Relaxed structures: VW2

The outermost plane of W on both faces of a (001) film of VW2 was replaced by Cr, Mo or Re. The film has 6 atoms in its cell. They relaxed, at the in-plane lattice that an earlier step gave it.

A (001) film of VW2, about 13 Å thick ({110} on the underlying cubic axes), relaxed in PBEsol (GPAW):
6
Lattice="2.7019 -0.0003 0 -0.926 2.5382 0 0 0 23.7399" pbc="T T F"
W 0.888 1.269 6.565
V 0 0 8.607
W 0.888 1.269 10.755
W 0 0 12.985
V 0.888 1.269 15.133
W 0 0 17.175

A (001) film of VW2, about 13 Å thick ({110} on the underlying cubic axes), with Cr for the outermost W, relaxed in PBEsol (GPAW):
6
Lattice="2.7019 -0.0003 0 -0.926 2.5382 0 0 0 23.5904" pbc="T T F"
Cr 0.888 1.269 6.768
V 0 0 8.498
W 0.888 1.269 10.675
W 0 0 12.915
V 0.888 1.269 15.092
Cr 0 0 16.822

A (001) film of VW2, about 13 Å thick ({110} on the underlying cubic axes), with Mo for the outermost W, relaxed in PBEsol (GPAW):
6
Lattice="2.7019 -0.0003 0 -0.926 2.5382 0 0 0 23.5904" pbc="T T F"
Mo 0.888 1.269 6.53
V 0 0 8.529
W 0.888 1.269 10.677
W 0 0 12.913
V 0.888 1.269 15.061
Mo 0 0 17.061

A (001) film of VW2, about 13 Å thick ({110} on the underlying cubic axes), with Re for the outermost W, relaxed in PBEsol (GPAW):
6
Lattice="2.7019 -0.0003 0 -0.926 2.5382 0 0 0 23.5904" pbc="T T F"
Re 0.888 1.269 6.564
V 0 0 8.501
W 0.888 1.269 10.673
W 0 0 12.917
V 0.888 1.269 15.089
Re 0 0 17.027
